Relaxed structures: CuGaTe2

In CuGaTe2, one Cu atom in 8 was replaced by Zr or Hf. All runs used one cell of 32 atoms, in which the atoms and the lattice relaxed.

Zr substituting for Cu in CuGaTe2 (I-42d), 1 in 8, spin-polarized, relaxed in r2SCAN (VASP):
{"group": "I-4", "cell": {"a": 8.635, "c": 24.342}, "sites": [["Cu", "2a", 0, 0, 0], ["Cu", "2b", 0, 0, 0.5], ["Cu", "2c", 0, 0.5, 0.25], ["Cu", "8g", 0.2397, 0.7494, 0.1228], ["Ga", "4e", 0, 0, 0.248], ["Ga", "4f", 0, 0.5, 0.5026], ["Ga", "8g", 0.2421, 0.2539, 0.1213], ["Te", "8g", 0.0048, 0.7412, 0.1874], ["Te", "8g", 0.0069, 0.7599, 0.6808], ["Te", "8g", 0.007, 0.2417, 0.9377], ["Te", "8g", 0.0097, 0.2477, 0.4402], ["Zr", "2d", 0, 0.5, 0.75]]}

Zr substituting for Cu in CuGaTe2 (I-42d), 1 in 8, spin-polarized, relaxed in PBEsol (VASP):
{"group": "I-4", "cell": {"a": 8.557, "c": 24.266}, "sites": [["Cu", "2a", 0, 0, 0], ["Cu", "2b", 0, 0, 0.5], ["Cu", "2c", 0, 0.5, 0.25], ["Cu", "8g", 0.2375, 0.7499, 0.1225], ["Ga", "4e", 0, 0, 0.2488], ["Ga", "4f", 0, 0.5, 0.5023], ["Ga", "8g", 0.2426, 0.2532, 0.1213], ["Te", "8g", 0.0048, 0.7398, 0.1874], ["Te", "8g", 0.0083, 0.2401, 0.9381], ["Te", "8g", 0.01, 0.7543, 0.6804], ["Te", "8g", 0.0113, 0.2456, 0.44], ["Zr", "2d", 0, 0.5, 0.75]]}

Hf substituting for Cu in CuGaTe2 (I-42d), 1 in 8, spin-polarized, relaxed in r2SCAN (VASP):
{"group": "I-4", "cell": {"a": 8.618, "c": 24.381}, "sites": [["Cu", "2a", 0, 0, 0], ["Cu", "2b", 0, 0, 0.5], ["Cu", "2c", 0, 0.5, 0.25], ["Cu", "8g", 0.2379, 0.7503, 0.1224], ["Ga", "4e", 0, 0, 0.249], ["Ga", "4f", 0, 0.5, 0.5016], ["Ga", "8g", 0.2432, 0.2524, 0.1217], ["Hf", "2d", 0, 0.5, 0.75], ["Te", "8g", 0.0029, 0.7411, 0.187], ["Te", "8g", 0.0061, 0.2421, 0.9383], ["Te", "8g", 0.0084, 0.7514, 0.6813], ["Te", "8g", 0.0087, 0.2464, 0.4397]]}

Hf substituting for Cu in CuGaTe2 (I-42d), 1 in 8, spin-polarized, relaxed in PBEsol (VASP):
{"group": "I-4", "cell": {"a": 8.555, "c": 24.293}, "sites": [["Cu", "2a", 0, 0, 0], ["Cu", "2b", 0, 0, 0.5], ["Cu", "2c", 0, 0.5, 0.25], ["Cu", "8g", 0.2376, 0.7507, 0.1227], ["Ga", "4e", 0, 0, 0.2478], ["Ga", "4f", 0, 0.5, 0.5016], ["Ga", "8g", 0.2429, 0.2521, 0.121], ["Hf", "2d", 0, 0.5, 0.75], ["Te", "8g", 0.0045, 0.7389, 0.1871], ["Te", "8g", 0.0095, 0.2406, 0.9385], ["Te", "8g", 0.0105, 0.7517, 0.6813], ["Te", "8g", 0.0121, 0.2446, 0.4397]]}
